Relaxed structures: TiO2

Films of TiO2 with (110) faces were cut to different thicknesses. Each has the bulk's composition, and bare surfaces. The in-plane lattice was held at the bulk's, and all atoms relaxed.

The (110) surface of TiO2 (I41/amd), 4.0 Å film, relaxed in LDA (VASP):
9
Lattice="5.4243 0 0 -2.5886 4.624 0 0 0 15.6497" pbc="T T F"
O 2.498 1.526 6.437
O 0.338 3.098 6.437
Ti -1.294 2.312 6.658
O -0.46 1.261 7.825
Ti 1.418 2.312 7.825
O 3.295 3.363 7.825
Ti 0 0 8.992
O 1.523 0.981 9.213
O 1.312 3.644 9.213

The (110) surface of TiO2 (I41/amd), 5.3 Å film, relaxed in LDA (VASP):
12
Lattice="5.4243 0 0 -2.5886 4.624 0 0 0 16.9745" pbc="T T F"
O 2.565 1.541 6.329
O 0.271 3.083 6.329
Ti -1.294 2.312 6.871
Ti 1.418 2.312 7.528
O -0.318 1.292 7.951
O 3.154 3.332 7.951
O 1.736 1.02 9.023
O 1.1 3.604 9.023
Ti 0 0 9.446
Ti 2.712 0 10.104
O 4.277 0.771 10.646
O -1.441 3.853 10.646

The (110) surface of TiO2 (I41/amd), 6.6 Å film, relaxed in LDA (VASP):
15
Lattice="5.4243 0 0 -2.5886 4.624 0 0 0 18.2993" pbc="T T F"
O 2.515 1.509 6.388
O 0.32 3.116 6.388
Ti -1.294 2.312 6.727
Ti 1.418 2.312 7.671
O -0.345 1.282 7.819
O 3.181 3.342 7.819
Ti 0 0 9.15
O 1.696 0.949 9.15
O 1.14 3.675 9.15
O 4.512 0.965 10.481
O -1.676 3.659 10.481
Ti 2.712 0 10.629
Ti -1.294 2.312 11.572
O 2.601 1.356 11.912
O 0.235 3.268 11.912
